Relaxed structures: Zn3MoN4

Biaxial strain was applied to Zn3MoN4 in the (001) plane. Positive strain is tensile. Indices refer to the conventional cell of the ordered crystal (Pmn21). On the hexagonal axes of the simpler crystal in which Zn and Mo aren't told apart, (001) is of the type {0001}. The atoms and the rest of the lattice relaxed, so that the only stress is the imposed one.

Zn3MoN4 (Pmn21), relaxed in r2SCAN+SOC (our DFT code):
{"group": "Pmn2_1", "cell": {"a": 6.499, "b": 5.622, "c": 5.296}, "sites": [["Mo", "2a", 0, 0.1701, 0.4995], ["N", "2a", 0, 0.1711, 0.8492], ["N", "2a", 0, 0.8571, 0.3834], ["N", "4b", 0.2368, 0.3265, 0.3839], ["Zn", "2a", 0, 0.8331, 0.9996], ["Zn", "4b", 0.2486, 0.6677, 0.5007]]}

Zn3MoN4 (Pmn21), relaxed in vdW-DF-cx (SIESTA):
{"group": "Pmn2_1", "cell": {"a": 6.529, "b": 5.64, "c": 5.313}, "sites": [["Mo", "2a", 0, 0.1694, 0.4994], ["N", "2a", 0, 0.1703, 0.8505], ["N", "2a", 0, 0.8553, 0.3829], ["N", "4b", 0.2372, 0.3264, 0.3835], ["Zn", "2a", 0, 0.8322, 0.9997], ["Zn", "4b", 0.2487, 0.6674, 0.5008]]}

Zn3MoN4 (Pmn21), -1% biaxial strain in the (001) plane, relaxed in r2SCAN (our DFT code):
{"group": "Pmn2_1", "cell": {"a": 6.434, "b": 5.566, "c": 5.337}, "sites": [["Mo", "2a", 0, 0.1701, 0.5002], ["N", "2a", 0, 0.1709, 0.8472], ["N", "2a", 0, 0.8559, 0.3817], ["N", "4b", 0.2376, 0.327, 0.3821], ["Zn", "2a", 0, 0.8337, 0.0018], ["Zn", "4b", 0.2494, 0.668, 0.5029]]}

Zn3MoN4 (Pmn21), -1% biaxial strain in the (001) plane, relaxed in PBEsol (our DFT code):
{"group": "Pmn2_1", "cell": {"a": 6.402, "b": 5.54, "c": 5.327}, "sites": [["Mo", "2a", 0, 0.1701, 0.4999], ["N", "2a", 0, 0.1709, 0.8476], ["N", "2a", 0, 0.8548, 0.3807], ["N", "4b", 0.2386, 0.3277, 0.3814], ["Zn", "2a", 0, 0.834, 0.0024], ["Zn", "4b", 0.2494, 0.6682, 0.5037]]}

Zn3MoN4 (Pmn21), -1% biaxial strain in the (001) plane, relaxed in r2SCAN+SOC (our DFT code):
{"group": "Pmn2_1", "cell": {"a": 6.434, "b": 5.566, "c": 5.337}, "sites": [["Mo", "2a", 0, 0.1701, 0.5002], ["N", "2a", 0, 0.1709, 0.8472], ["N", "2a", 0, 0.8559, 0.3817], ["N", "4b", 0.2376, 0.327, 0.3821], ["Zn", "2a", 0, 0.8337, 0.0018], ["Zn", "4b", 0.2494, 0.668, 0.5029]]}

Zn3MoN4 (Pmn21), -1% biaxial strain in the (001) plane, relaxed in vdW-DF-cx (SIESTA):
{"group": "Pmn2_1", "cell": {"a": 6.463, "b": 5.584, "c": 5.359}, "sites": [["Mo", "2a", 0, 0.1698, 0.5001], ["N", "2a", 0, 0.1698, 0.8482], ["N", "2a", 0, 0.8547, 0.3808], ["N", "4b", 0.238, 0.3275, 0.3817], ["Zn", "2a", 0, 0.8322, 0.0018], ["Zn", "4b", 0.2495, 0.6683, 0.5033]]}

Zn3MoN4 (Pmn21), -2% biaxial strain in the (001) plane, relaxed in r2SCAN (our DFT code):
{"group": "Pmn2_1", "cell": {"a": 6.369, "b": 5.51, "c": 5.379}, "sites": [["Mo", "2a", 0, 0.1701, 0.5007], ["N", "2a", 0, 0.1708, 0.8453], ["N", "2a", 0, 0.8548, 0.3799], ["N", "4b", 0.2385, 0.3276, 0.3803], ["Zn", "2a", 0, 0.8343, 0.004], ["Zn", "4b", 0.2498, 0.3316, 0.0052]]}

Zn3MoN4 (Pmn21), -2% biaxial strain in the (001) plane, relaxed in PBEsol (our DFT code):
{"group": "Pmn2_1", "cell": {"a": 6.338, "b": 5.484, "c": 5.37}, "sites": [["Mo", "2a", 0, 0.1702, 0.5005], ["N", "2a", 0, 0.1707, 0.8454], ["N", "2a", 0, 0.8537, 0.3788], ["N", "4b", 0.2395, 0.3282, 0.3795], ["Zn", "2a", 0, 0.8347, 0.0048], ["Zn", "4b", 0.2498, 0.3314, 0.0061]]}

Zn3MoN4 (Pmn21), -2% biaxial strain in the (001) plane, relaxed in r2SCAN+SOC (our DFT code):
{"group": "Pmn2_1", "cell": {"a": 6.369, "b": 5.51, "c": 5.378}, "sites": [["Mo", "2a", 0, 0.1701, 0.5007], ["N", "2a", 0, 0.1708, 0.8453], ["N", "2a", 0, 0.8548, 0.3799], ["N", "4b", 0.2385, 0.3276, 0.3803], ["Zn", "2a", 0, 0.8343, 0.004], ["Zn", "4b", 0.2498, 0.3316, 0.0052]]}

Zn3MoN4 (Pmn21), -2% biaxial strain in the (001) plane, relaxed in vdW-DF-cx (SIESTA):
{"group": "Pmn2_1", "cell": {"a": 6.397, "b": 5.527, "c": 5.407}, "sites": [["Mo", "2a", 0, 0.1696, 0.5007], ["N", "2a", 0, 0.1701, 0.8458], ["N", "2a", 0, 0.8533, 0.3788], ["N", "4b", 0.2389, 0.3279, 0.3797], ["Zn", "2a", 0, 0.8335, 0.0038], ["Zn", "4b", 0.2495, 0.3316, 0.0061]]}

Zn3MoN4 (Pmn21), -3% biaxial strain in the (001) plane, relaxed in r2SCAN (our DFT code):
{"group": "Pmn2_1", "cell": {"a": 6.304, "b": 5.454, "c": 5.42}, "sites": [["Mo", "2a", 0, 0.1701, 0.5012], ["N", "2a", 0, 0.1706, 0.8432], ["N", "2a", 0, 0.8536, 0.3782], ["N", "4b", 0.2393, 0.3282, 0.3785], ["Zn", "2a", 0, 0.835, 0.0063], ["Zn", "4b", 0.2489, 0.3312, 0.0075]]}

Zn3MoN4 (Pmn21), -3% biaxial strain in the (001) plane, relaxed in PBEsol (our DFT code):
{"group": "Pmn2_1", "cell": {"a": 6.273, "b": 5.428, "c": 5.413}, "sites": [["Mo", "2a", 0, 0.1702, 0.5011], ["N", "2a", 0, 0.1706, 0.8433], ["N", "2a", 0, 0.8525, 0.377], ["N", "4b", 0.2403, 0.3288, 0.3776], ["Zn", "2a", 0, 0.8354, 0.0072], ["Zn", "4b", 0.2489, 0.331, 0.0085]]}

Zn3MoN4 (Pmn21), -3% biaxial strain in the (001) plane, relaxed in r2SCAN+SOC (our DFT code):
{"group": "Pmn2_1", "cell": {"a": 6.304, "b": 5.453, "c": 5.42}, "sites": [["Mo", "2a", 0, 0.1701, 0.5013], ["N", "2a", 0, 0.1706, 0.8432], ["N", "2a", 0, 0.8535, 0.3782], ["N", "4b", 0.2393, 0.3281, 0.3785], ["Zn", "2a", 0, 0.835, 0.0064], ["Zn", "4b", 0.2489, 0.3313, 0.0075]]}

Zn3MoN4 (Pmn21), -3% biaxial strain in the (001) plane, relaxed in vdW-DF-cx (SIESTA):
{"group": "Pmn2_1", "cell": {"a": 6.332, "b": 5.471, "c": 5.455}, "sites": [["Mo", "2a", 0, 0.17, 0.5013], ["N", "2a", 0, 0.1701, 0.8433], ["N", "2a", 0, 0.8525, 0.3767], ["N", "4b", 0.2398, 0.3287, 0.3778], ["Zn", "2a", 0, 0.8345, 0.0064], ["Zn", "4b", 0.2488, 0.3307, 0.0088]]}

Zn3MoN4 (Pmn21), -3% biaxial strain in the (001) plane, other dimensions held, relaxed in r2SCAN (our DFT code):
{"group": "Pmn2_1", "cell": {"a": 6.304, "b": 5.454, "c": 5.296}, "sites": [["Mo", "2a", 0, 0.1699, 0.5003], ["N", "2a", 0, 0.17, 0.848], ["N", "2a", 0, 0.8526, 0.3792], ["N", "4b", 0.2398, 0.3285, 0.3797], ["Zn", "2a", 0, 0.8332, 0.004], ["Zn", "4b", 0.2498, 0.3317, 0.005]]}

Zn3MoN4 (Pmn21), -3% biaxial strain in the (001) plane, other dimensions held, relaxed in PBEsol (our DFT code):
{"group": "Pmn2_1", "cell": {"a": 6.273, "b": 5.428, "c": 5.285}, "sites": [["Mo", "2a", 0, 0.17, 0.5], ["N", "2a", 0, 0.1699, 0.8483], ["N", "2a", 0, 0.8515, 0.3781], ["N", "4b", 0.2409, 0.3293, 0.379], ["Zn", "2a", 0, 0.8336, 0.0047], ["Zn", "4b", 0.2499, 0.3314, 0.0059]]}

Zn3MoN4 (Pmn21), -3% biaxial strain in the (001) plane, other dimensions held, relaxed in r2SCAN+SOC (our DFT code):
{"group": "Pmn2_1", "cell": {"a": 6.304, "b": 5.453, "c": 5.296}, "sites": [["Mo", "2a", 0, 0.1699, 0.5003], ["N", "2a", 0, 0.17, 0.8481], ["N", "2a", 0, 0.8526, 0.3792], ["N", "4b", 0.2398, 0.3285, 0.3796], ["Zn", "2a", 0, 0.8332, 0.004], ["Zn", "4b", 0.2499, 0.3318, 0.005]]}

Zn3MoN4 (Pmn21), -3% biaxial strain in the (001) plane, other dimensions held, relaxed in vdW-DF-cx (SIESTA):
{"group": "Pmn2_1", "cell": {"a": 6.332, "b": 5.471, "c": 5.313}, "sites": [["Mo", "2a", 0, 0.1698, 0.5001], ["N", "2a", 0, 0.1691, 0.849], ["N", "2a", 0, 0.8513, 0.3782], ["N", "4b", 0.2403, 0.3292, 0.3792], ["Zn", "2a", 0, 0.8316, 0.0041], ["Zn", "4b", 0.2498, 0.331, 0.0056]]}
